Magnetic moments of DyFe4Si2 (Pmn21)

The starting structure is Materials Project mp-1104283.

VASP relaxed the atoms and the lattice in PBE, with PBE PAW potentials (Si, Fe_pv, Dy_3), a 520 eV cutoff, Gaussian smearing of 0.1 eV and 7×4×2 k-points along the computed cell's own vectors. The spins are collinear and spin–orbit coupling is left out, so no moment has an orbital part. An atom's moment is the part within a sphere round it, so the atoms' moments needn't add up to the cell's. In a test, such moments on V to Ni lay typically 0.2 to 0.4 μB from measured ordered moments. In a test, a search of spin orders like the one below ended with antiparallel spins for three in four known antiferromagnets, and with parallel ones for seven in eight ferromagnets.

Computing times, on virtual CPUs of a shared server
Method | k-points | Work | Runs | Total CPU time
PBE (VASP) | 7×4×2 | 1 cell of 28 atoms, relaxed | 11 | 46 h
A total includes any relaxation, mostly from another method's geometry, and further runs for band edges, spin states, other properties or references, whose cells and meshes can differ.

The relaxed crystal lies within 0.1 Å of the higher symmetry Pnnm. In a test of crystals so near a higher symmetry, about one in twenty had stopped over 1 meV per atom short of its minimum. The 4f electrons of Dy are frozen in the core, as in Dy³⁺, so no computed moment includes theirs. By Hund's rules the free ion has 10 μB, from spin and orbit together, and a crystal's field can lower that. The PBE formation energy is against the pure elements, each relaxed by the same method, and has no fitted corrections. In a test on known compounds, such values lay typically 0.05 eV per atom from measured enthalpies, and over 0.18 in one case of ten. It doesn't show whether the crystal is stable against other compounds.

The crystal is orthorhombic (Pmn21). Its 28-atom cell in POSCAR format:
DyFe4Si2
1.0
0 0 3.7501
7.046 0 0
0 14.329 0
Si Fe Dy
8 16 4
Direct
0.5 0.7804 0.1081
0.5 0.2227 0.3918
0 0.2804 0.1419
0 0.7227 0.3582
0.5 0.7804 0.6081
0.5 0.2227 0.8918
0 0.2804 0.6419
0 0.7227 0.8582
0.5 0.6461 0.4567
0.5 0.3458 0.0451
0 0.1461 0.2933
0 0.8458 0.2049
0.5 0.9188 0.3233
0.5 0.0856 0.176
0 0.5856 0.074
0 0.4188 0.4267
0.5 0.6461 0.9567
0.5 0.3458 0.5451
0 0.1461 0.7933
0 0.8458 0.7049
0.5 0.9188 0.8233
0.5 0.0856 0.676
0 0.5856 0.574
0 0.4188 0.9267
0.5 0.5007 0.2496
0 0.0007 0.0004
0.5 0.5007 0.7496
0 0.0007 0.5004

Spin moments in μB, without the 4f electrons of Dy, in the same order of atoms:
PBE: 0.04 −0.03 −0.04 −0.03 −0.04 0.03 0.04 0.03 1.55 1.78 1.55 −1.78 1.29 1.30 −1.30 1.29 −1.55 −1.78 −1.55 1.78 −1.29 −1.30 1.30 −1.29 −0.06 0.06 0.06 −0.06

Property | Method and value
Net spin moment of the 28-atom cell, without the 4f electrons of Dy | PBE gives 0.00 μB
Formation energy | PBE gives −0.469 eV/atom
Volume | PBE gives 13.52 Å³ per atom

In PBE the state given has antiparallel spins that cancel, and no gap or one of under 0.1 eV. Its spins started with sizes of 3 μB on Fe. The cell was doubled to hold this order. The crystal was first relaxed from a start with parallel spins, and two other patterns of signs were then tried at that geometry. The lower lay 10 meV per atom of Fe below the first state, so it was relaxed in its turn and is the one given. The first had parallel spins, with a net moment of 15.25 μB for this cell. So small a difference leaves the true order open. The relaxation kept the symmetry of the atoms and their starting spins. Any distortions of under 0.02 Å were then averaged out. The crystal started in the space group P42/mnm and ended in Pmn21. That change may belong to this one state at 0 K, and need not be seen in a sample.